Crystal record: ScAlPAs (P-4m2)

This crystal was built from InAlPAs (P-4m2; itself made from InP by substitution) by replacing In by Sc.

r2SCAN: meta-GGA DFT (our DFT code), gave the structure
HSE06: hybrid DFT (our DFT code), at the r2SCAN geometry
PBEsol: plane-wave DFT (our DFT code), relaxed for itself
PET-OMAD-S: machine-learned potential, relaxed for itself

Computing times, on virtual CPUs of a shared AMD EPYC server
Method | k-points | One run
r2SCAN (our DFT code) | 9×9×3 | 66 s on 1 CPU
r2SCAN (VASP) | 9×9×3 | not given
PBEsol (our DFT code) | 9×9×3 | 29 s on 1 CPU
MGGAC (VASP) | 9×9×3 | not given
HSE06 (our DFT code) | 5×5×2 | 74 s on 1 CPU
PET-OMAD-S | n/a | under 1 s on 1 CPU
One run is the wall time to compute the 8-atom cell from scratch, at fixed geometry with those k-points, plus any analysis of its bands, orbitals and charges, which differs between methods.

The formation energy's elemental references include orthorhombic P.

data_ScAlPAs
_symmetry_space_group_name_H-M 'P-4m2'
_symmetry_Int_Tables_number 115
_cell_length_a 4.042
_cell_length_b 4.042
_cell_length_c 11.94
_cell_angle_alpha 90
_cell_angle_beta 90
_cell_angle_gamma 90
loop_
_atom_site_label
_atom_site_fract_x
_atom_site_fract_y
_atom_site_fract_z
Al1 0 0 0.2414
P1 0 0.5 0.1313
As1 0.5 0 0.3604
Sc1 0.5 0.5 0
Sc2 0.5 0.5 0.5

Al has 2 As at 2.47 and 2 P at 2.41 Å.

Property | r2SCAN | HSE06 | PBEsol | PET-OMAD-S
Band gap (eV) | 1.26 | 1.75 | 0.81 | n/a
Formation energy (eV/atom) | −0.842 | n/a | −0.618 | −0.633
Volume per atom (Å³) | 24.39 | n/a | 24.03 | 24.02
Harmonic-mean electron mass (m_e) | 0.497 | n/a | 0.474 | n/a
Harmonic-mean hole mass (m_e) | 0.90 | n/a | 0.83 | n/a
Highest TO phonon at Γ (cm⁻¹) | n/a | n/a | 403 | 407

In r2SCAN the gap is indirect; the valence edge is mainly As p and P p; the conduction edge is mainly Sc d.

At 0 K, PBEsol finds almost no stiffness against one strain.